Relaxed structures: Hf3TiS4Se4

Sheets with different numbers of (100) layers were taken from layered Hf3TiS4Se4, stacked as in the bulk. Indices refer to the conventional cell of the ordered crystal (Pm). Each sheet stands free in vacuum, and its atoms and in-plane lattice relaxed.

Hf3TiS4Se4 (Pm), relaxed in rVV10 (our DFT code):
{"group": "Pm", "cell": {"a": 6.036, "b": 3.685, "c": 12.729, "beta": 90.02}, "sites": [["Hf", "1a", 0.9931, 0, 0.5018], ["Hf", "1a", 0.9999, 0, 0.9942], ["Hf", "1b", 0.0041, 0.5, 0.2473], ["S", "1a", 0.2301, 0, 0.8266], ["S", "1a", 0.2354, 0, 0.3359], ["S", "1a", 0.7658, 0, 0.1632], ["S", "1b", 0.7656, 0.5, 0.9135], ["Se", "1a", 0.7407, 0, 0.6757], ["Se", "1b", 0.2584, 0.5, 0.5911], ["Se", "1b", 0.2764, 0.5, 0.0808], ["Se", "1b", 0.7258, 0.5, 0.4157], ["Ti", "1b", 0.0045, 0.5, 0.754]]}

Hf3TiS4Se4 (Pm), relaxed in r2SCAN+D3(BJ) (our DFT code):
{"group": "Pm", "cell": {"a": 6.039, "b": 3.644, "c": 12.593, "beta": 90.02}, "sites": [["Hf", "1a", 0.0014, 0, 0.9946], ["Hf", "1a", 0.9943, 0, 0.5021], ["Hf", "1b", 0.0028, 0.5, 0.248], ["S", "1a", 0.2272, 0, 0.8265], ["S", "1a", 0.2323, 0, 0.3356], ["S", "1a", 0.7686, 0, 0.1629], ["S", "1b", 0.7691, 0.5, 0.9132], ["Se", "1a", 0.7457, 0, 0.6754], ["Se", "1b", 0.2537, 0.5, 0.5909], ["Se", "1b", 0.2708, 0.5, 0.0808], ["Se", "1b", 0.7315, 0.5, 0.4159], ["Ti", "1b", 0.0028, 0.5, 0.7542]]}

A sheet of Hf3TiS4Se4 (Pm), 1 layer, relaxed in HSE06+D3 (VASP):
12
Lattice="12.5509 0 0 0 3.6326 0 0 0 16.3237" pbc="T T F"
Se 1.032 1.816 6.501
Se 7.407 1.816 6.654
S 4.226 0 6.779
S 10.348 0 6.801
Hf 12.485 0 8.117
Hf 6.302 0 8.229
Hf 3.115 1.816 8.154
Ti 9.46 1.816 8.168
S 11.476 1.816 9.529
S 2.03 0 9.551
Se 8.489 0 9.726
Se 5.211 1.816 9.815

A sheet of Hf3TiS4Se4 (Pm), 1 layer, relaxed in rVV10 (our DFT code):
12
Lattice="12.7285 0 0 0 3.6892 0 0 0 16.3237" pbc="T T F"
Se 1.041 1.845 6.475
Se 7.515 1.845 6.619
S 4.287 0 6.76
S 10.5 0 6.791
Hf 12.657 0 8.139
Hf 3.153 1.845 8.143
Hf 6.392 0 8.231
Ti 9.591 1.845 8.152
S 2.068 0 9.568
S 11.642 1.845 9.552
Se 8.602 0 9.753
Se 5.289 1.845 9.841

A sheet of Hf3TiS4Se4 (Pm), 1 layer, relaxed in r2SCAN+D3(BJ) (our DFT code):
12
Lattice="12.6093 0 0 0 3.6534 0 0 0 16.3237" pbc="T T F"
Se 1.033 1.827 6.505
Se 7.441 1.827 6.65
S 4.245 0 6.777
S 10.401 0 6.804
Hf 12.542 0 8.127
Hf 6.332 0 8.228
Hf 3.128 1.827 8.15
Ti 9.503 1.827 8.162
S 11.532 1.827 9.532
S 2.043 0 9.552
Se 8.522 0 9.725
Se 5.238 1.827 9.81

A sheet of Hf3TiS4Se4 (Pm), 2 layers, relaxed in HSE06+D3 (VASP):
24
Lattice="12.5419 0 0 0 3.6298 0 0 0 22.36" pbc="T T F"
Se 1.013 1.815 6.417
Se 7.409 1.815 6.545
S 4.214 0 6.667
S 10.342 0 6.716
Hf 12.473 0 8.043
Hf 3.111 1.815 8.05
Hf 6.294 0 8.113
Ti 9.452 1.815 8.081
S 2.036 0 9.455
S 11.458 1.815 9.453
Se 8.468 0 9.624
Se 5.206 1.815 9.698
Se 1.04 1.815 12.641
Se 7.402 1.815 12.789
S 4.224 0 12.918
S 10.35 0 12.923
Hf 12.483 0 14.249
Hf 3.119 1.815 14.296
Ti 9.463 1.815 14.288
Hf 6.304 0 14.365
S 2.029 0 15.691
S 11.467 1.815 15.658
Se 8.493 0 15.851
Se 5.213 1.815 15.953

A sheet of Hf3TiS4Se4 (Pm), 2 layers, relaxed in rVV10 (our DFT code):
24
Lattice="12.7262 0 0 0 3.6882 0 0 0 22.36" pbc="T T F"
Se 1.015 1.844 6.491
Se 7.528 1.844 6.591
S 4.272 0 6.729
S 10.507 0 6.802
Hf 3.147 1.844 8.125
Hf 6.382 0 8.185
Hf 12.649 0 8.17
Ti 9.588 1.844 8.158
S 2.083 0 9.566
S 11.626 1.844 9.586
Se 8.58 0 9.737
Se 5.291 1.844 9.803
Se 1.054 1.844 12.523
Se 7.509 1.844 12.671
S 4.291 0 12.81
S 10.512 0 12.808
Hf 12.659 0 14.177
Hf 3.155 1.844 14.197
Ti 9.596 1.844 14.174
Hf 6.395 0 14.289
S 2.068 0 15.617
S 11.641 1.844 15.588
Se 8.619 0 15.786
Se 5.292 1.844 15.898

A sheet of Hf3TiS4Se4 (Pm), 2 layers, relaxed in r2SCAN+D3(BJ) (our DFT code):
24
Lattice="12.5989 0 0 0 3.6498 0 0 0 22.36" pbc="T T F"
Se 1.007 1.825 6.519
Se 7.448 1.825 6.622
S 4.229 0 6.746
S 10.399 0 6.814
Hf 3.121 1.825 8.13
Hf 6.321 0 8.185
Hf 12.527 0 8.156
Ti 9.493 1.825 8.168
S 2.057 0 9.546
S 11.509 1.825 9.561
Se 8.494 0 9.708
Se 5.236 1.825 9.771
Se 1.044 1.825 12.559
Se 7.433 1.825 12.699
S 4.243 0 12.831
S 10.407 0 12.825
Hf 12.536 0 14.171
Hf 3.129 1.825 14.208
Ti 9.502 1.825 14.184
Hf 6.332 0 14.28
S 2.042 0 15.606
S 11.521 1.825 15.572
Se 8.531 0 15.756
Se 5.242 1.825 15.865
